Relaxed structures: Ag6ZnSi

In Ag6ZnSi, one Zn atom in 4 was replaced by Li or In. All runs used one cell of 32 atoms, in which the atoms and the lattice relaxed.

Ag6ZnSi (Pmm2), relaxed in PBE:
{"group": "Pmm2", "cell": {"a": 2.935, "b": 9.149, "c": 5.096}, "sites": [["Ag", "1b", 0, 0.5, 0.0019], ["Ag", "1d", 0.5, 0.5, 0.4996], ["Ag", "2g", 0, 0.2397, 0.6672], ["Ag", "2h", 0.5, 0.2331, 0.1674], ["Si", "1a", 0, 0, 0.9867], ["Zn", "1c", 0.5, 0, 0.5093]]}

Li substituting for Zn in Ag6ZnSi (Pmm2), 1 in 4, relaxed in PBE:
{"group": "Amm2", "cell": {"a": 9.141, "b": 11.753, "c": 10.197}, "sites": [["Ag", "2b", 0.5, 0, 0.3715], ["Ag", "2b", 0.5, 0, 0.8721], ["Ag", "4c", 0.2426, 0, 0.5396], ["Ag", "4c", 0.2438, 0, 0.0397], ["Ag", "4e", 0.5, 0.1273, 0.6222], ["Ag", "4e", 0.5, 0.1278, 0.1239], ["Ag", "4e", 0.5, 0.2496, 0.8772], ["Ag", "8f", 0.2169, 0.2478, 0.041], ["Ag", "8f", 0.241, 0.1255, 0.2924], ["Ag", "8f", 0.2412, 0.1247, 0.7899], ["Li", "2a", 0, 0, 0.8836], ["Si", "4d", 0, 0.1078, 0.1389], ["Si", "4d", 0, 0.1081, 0.6366], ["Zn", "2a", 0, 0, 0.3786], ["Zn", "4d", 0, 0.2467, 0.8555]]}

In substituting for Zn in Ag6ZnSi (Pmm2), 1 in 4, relaxed in PBE:
{"group": "Amm2", "cell": {"a": 9.253, "b": 11.869, "c": 10.167}, "sites": [["Ag", "2b", 0.5, 0, 0.3757], ["Ag", "2b", 0.5, 0, 0.8745], ["Ag", "4c", 0.2207, 0, 0.5444], ["Ag", "4c", 0.2383, 0, 0.048], ["Ag", "4e", 0.5, 0.1227, 0.6211], ["Ag", "4e", 0.5, 0.125, 0.1236], ["Ag", "4e", 0.5, 0.2499, 0.872], ["Ag", "8f", 0.2424, 0.1242, 0.2931], ["Ag", "8f", 0.2432, 0.2492, 0.0388], ["Ag", "8f", 0.2448, 0.1274, 0.7894], ["In", "2a", 0, 0, 0.8742], ["Si", "4d", 0, 0.1409, 0.1379], ["Si", "4d", 0, 0.1459, 0.6273], ["Zn", "2a", 0, 0, 0.3612], ["Zn", "4d", 0, 0.243, 0.3737]]}
